Relaxed structures: Nb2PtNi

One point defect at a time was put into Nb2PtNi: Nb-on-Ni antisite; Nb vacancy. The perfect cell has 36 atoms. Its lattice was held, and the atoms relaxed.

Nb2PtNi (I4/mmm), relaxed in PBEsol:
{"group": "I4/mmm", "cell": {"a": 3.862, "c": 7.983}, "sites": [["Nb", "4d", 0, 0.5, 0.25], ["Ni", "2a", 0, 0, 0], ["Pt", "2b", 0, 0, 0.5]]}

Nb2PtNi (I4/mmm), relaxed in r2SCAN+rVV10:
{"group": "I4/mmm", "cell": {"a": 3.871, "c": 8.029}, "sites": [["Nb", "4d", 0, 0.5, 0.25], ["Ni", "2a", 0, 0, 0], ["Pt", "2b", 0, 0, 0.5]]}

A neutral Nb-on-Ni antisite in Nb2PtNi (I4/mmm), 36-atom cell, relaxed in r2SCAN:
{"group": "I4/mmm", "cell": {"a": 11.649, "c": 8.049}, "sites": [["Nb", "2a", 0, 0, 0], ["Nb", "4d", 0, 0.5, 0.25], ["Nb", "16k", 0.1671, 0.3329, 0.25], ["Nb", "16n", 0, 0.17, 0.2588], ["Ni", "8h", 0.1662, 0.1662, 0.5], ["Ni", "8i", 0, 0.3306, 0], ["Pt", "2b", 0, 0, 0.5], ["Pt", "8h", 0.1696, 0.1696, 0], ["Pt", "8j", 0, 0.336, 0.5]]}

A neutral Nb-on-Ni antisite in Nb2PtNi (I4/mmm), 36-atom cell, relaxed in PBEsol:
{"group": "I4/mmm", "cell": {"a": 11.586, "c": 7.983}, "sites": [["Nb", "2a", 0, 0, 0], ["Nb", "4d", 0, 0.5, 0.25], ["Nb", "16k", 0.167, 0.333, 0.25], ["Nb", "16n", 0, 0.1698, 0.2579], ["Ni", "8h", 0.1661, 0.1661, 0.5], ["Ni", "8i", 0, 0.3308, 0], ["Pt", "2b", 0, 0, 0.5], ["Pt", "8h", 0.1699, 0.1699, 0], ["Pt", "8j", 0, 0.3356, 0.5]]}

A neutral Nb-on-Ni antisite in Nb2PtNi (I4/mmm), 36-atom cell, relaxed in r2SCAN+rVV10:
{"group": "I4/mmm", "cell": {"a": 11.612, "c": 8.029}, "sites": [["Nb", "2a", 0, 0, 0], ["Nb", "4d", 0, 0.5, 0.25], ["Nb", "16k", 0.1671, 0.3329, 0.25], ["Nb", "16n", 0, 0.17, 0.2587], ["Ni", "8h", 0.1662, 0.1662, 0.5], ["Ni", "8i", 0, 0.3307, 0], ["Pt", "2b", 0, 0, 0.5], ["Pt", "8h", 0.1697, 0.1697, 0], ["Pt", "8j", 0, 0.3359, 0.5]]}

A neutral Nb vacancy in Nb2PtNi (I4/mmm), 36-atom cell, relaxed in r2SCAN:
{"group": "I-4m2", "cell": {"a": 11.649, "c": 8.049}, "sites": [["Nb", "2a", 0, 0, 0], ["Nb", "8g", 0.1547, 0.1547, 0.5], ["Nb", "8g", 0.1698, 0.1698, 0], ["Nb", "8i", 0, 0.3316, 0.0045], ["Nb", "8i", 0, 0.3319, 0.5021], ["Ni", "2d", 0, 0.5, 0.75], ["Ni", "8h", 0.168, 0.332, 0.25], ["Ni", "8i", 0, 0.1678, 0.7563], ["Pt", "2c", 0, 0.5, 0.25], ["Pt", "8h", 0.1675, 0.6675, 0.75], ["Pt", "8i", 0, 0.1622, 0.25]]}

A neutral Nb vacancy in Nb2PtNi (I4/mmm), 36-atom cell, relaxed in PBEsol:
{"group": "I-4m2", "cell": {"a": 11.586, "c": 7.983}, "sites": [["Nb", "2a", 0, 0, 0], ["Nb", "8g", 0.1547, 0.1547, 0.5], ["Nb", "8g", 0.17, 0.17, 0], ["Nb", "8i", 0, 0.3319, 0.0042], ["Nb", "8i", 0, 0.332, 0.5017], ["Ni", "2d", 0, 0.5, 0.75], ["Ni", "8h", 0.1679, 0.6679, 0.25], ["Ni", "8i", 0, 0.1679, 0.7566], ["Pt", "2c", 0, 0.5, 0.25], ["Pt", "8h", 0.1674, 0.3326, 0.75], ["Pt", "8i", 0, 0.1623, 0.2491]]}

A neutral Nb vacancy in Nb2PtNi (I4/mmm), 36-atom cell, relaxed in r2SCAN+rVV10:
{"group": "I-4m2", "cell": {"a": 11.612, "c": 8.029}, "sites": [["Nb", "2a", 0, 0, 0], ["Nb", "8g", 0.1545, 0.1545, 0.5], ["Nb", "8g", 0.1699, 0.8301, 0], ["Nb", "8i", 0, 0.3316, 0.0044], ["Nb", "8i", 0, 0.332, 0.502], ["Ni", "2d", 0, 0.5, 0.75], ["Ni", "8h", 0.168, 0.332, 0.25], ["Ni", "8i", 0, 0.1677, 0.7562], ["Pt", "2c", 0, 0.5, 0.25], ["Pt", "8h", 0.1675, 0.3325, 0.75], ["Pt", "8i", 0, 0.1622, 0.2499]]}
